Relaxed structures: NbMoC2

One point defect at a time was put into NbMoC2: Nb vacancy; Nb-on-Mo antisite; C interstitial. The perfect cell has 36 atoms. Its lattice was held, and the atoms relaxed.

NbMoC2 (P-3m1), relaxed in PBEsol (VASP):
{"group": "P-3m1", "cell": {"a": 2.973, "c": 5.692}, "sites": [["C", "2d", "1/3", "2/3", 0.2587], ["Mo", "1b", 0, 0, 0.5], ["Nb", "1a", 0, 0, 0]]}

A neutral Nb vacancy in NbMoC2 (P-3m1), 36-atom cell, relaxed in r2SCAN (VASP):
{"group": "R-3m", "cell": {"a": 9.049, "c": 16.994}, "sites": [["C", "18h", 0.0962, 0.5481, 0.7548], ["C", "18h", 0.1102, 0.2203, 0.7544], ["C", "18h", 0.1109, 0.2218, 0.4182], ["Mo", "3b", 0, 0, 0.5], ["Mo", "6c", 0, 0, 0.1567], ["Mo", "18g", 0, 0.3281, 0.5], ["Nb", "6c", 0, 0, 0.3287], ["Nb", "18f", 0, 0.3267, 0]]}

A neutral Nb vacancy in NbMoC2 (P-3m1), 36-atom cell, relaxed in PBEsol (VASP):
{"group": "R-3m", "cell": {"a": 8.919, "c": 17.077}, "sites": [["C", "18h", 0.0935, 0.5468, 0.7542], ["C", "18h", 0.1092, 0.2184, 0.7545], ["C", "18h", 0.1109, 0.2217, 0.419], ["Mo", "3b", 0, 0, 0.5], ["Mo", "6c", 0, 0, 0.1594], ["Mo", "18g", 0, 0.3308, 0.5], ["Nb", "6c", 0, 0, 0.3303], ["Nb", "18f", 0, 0.3285, 0]]}

A neutral Nb-on-Mo antisite in NbMoC2 (P-3m1), 36-atom cell, relaxed in r2SCAN (VASP):
{"group": "R-3m", "cell": {"a": 9.049, "c": 16.994}, "sites": [["C", "18h", 0.1062, 0.5531, 0.5867], ["C", "18h", 0.1106, 0.2212, 0.2514], ["C", "18h", 0.1106, 0.2212, 0.5861], ["Mo", "6c", 0, 0, 0.333], ["Mo", "18f", 0, 0.3419, 0], ["Nb", "3a", 0, 0, 0], ["Nb", "3b", 0, 0, 0.5], ["Nb", "6c", 0, 0, 0.1648], ["Nb", "18g", 0, 0.3348, 0.5]]}

A neutral Nb-on-Mo antisite in NbMoC2 (P-3m1), 36-atom cell, relaxed in PBEsol (VASP):
{"group": "R-3m", "cell": {"a": 8.919, "c": 17.077}, "sites": [["C", "18h", 0.1063, 0.5532, 0.5863], ["C", "18h", 0.1106, 0.2212, 0.5864], ["C", "18h", 0.1108, 0.2217, 0.2518], ["Mo", "6c", 0, 0, 0.3329], ["Mo", "18f", 0, 0.3403, 0], ["Nb", "3a", 0, 0, 0], ["Nb", "3b", 0, 0, 0.5], ["Nb", "6c", 0, 0, 0.1649], ["Nb", "18g", 0, 0.3338, 0.5]]}

A neutral C interstitial in NbMoC2 (P-3m1), 36-atom cell, relaxed in r2SCAN (VASP):
{"group": "R3m", "cell": {"a": 9.049, "c": 16.994}, "sites": [["C", "3a", 0, 0, 0.1937], ["C", "3a", 0, 0, 0.3602], ["C", "3a", 0, 0, 0.5375], ["C", "3a", 0, 0, 0.863], ["C", "9b", 0.1067, 0.2133, 0.3614], ["C", "9b", 0.1109, 0.2218, 0.6928], ["C", "9b", 0.1109, 0.2219, 0.0255], ["C", "18c", 0.0001, 0.3346, 0.5316], ["Mo", "9b", 0.2197, 0.4394, 0.9431], ["Mo", "9b", 0.2208, 0.4416, 0.2796], ["Mo", "9b", 0.2217, 0.4435, 0.6117], ["Nb", "9b", 0.2211, 0.4421, 0.4457], ["Nb", "9b", 0.2212, 0.4423, 0.1152], ["Nb", "9b", 0.2219, 0.111, 0.1108]]}

A neutral C interstitial in NbMoC2 (P-3m1), 36-atom cell, relaxed in PBEsol (VASP):
{"group": "R3m", "cell": {"a": 8.919, "c": 17.077}, "sites": [["C", "3a", 0, 0, 0.0269], ["C", "3a", 0, 0, 0.2032], ["C", "3a", 0, 0, 0.5302], ["C", "3a", 0, 0, 0.8617], ["C", "9b", 0.1074, 0.2148, 0.0277], ["C", "9b", 0.1105, 0.221, 0.6924], ["C", "9b", 0.1108, 0.2216, 0.3593], ["C", "18c", 0.0002, 0.3346, 0.1983], ["Mo", "9b", 0.2193, 0.4386, 0.6101], ["Mo", "9b", 0.2214, 0.4428, 0.9458], ["Mo", "9b", 0.2219, 0.4438, 0.2785], ["Nb", "9b", 0.2209, 0.4418, 0.7815], ["Nb", "9b", 0.2216, 0.4432, 0.1122], ["Nb", "9b", 0.2222, 0.1111, 0.778]]}
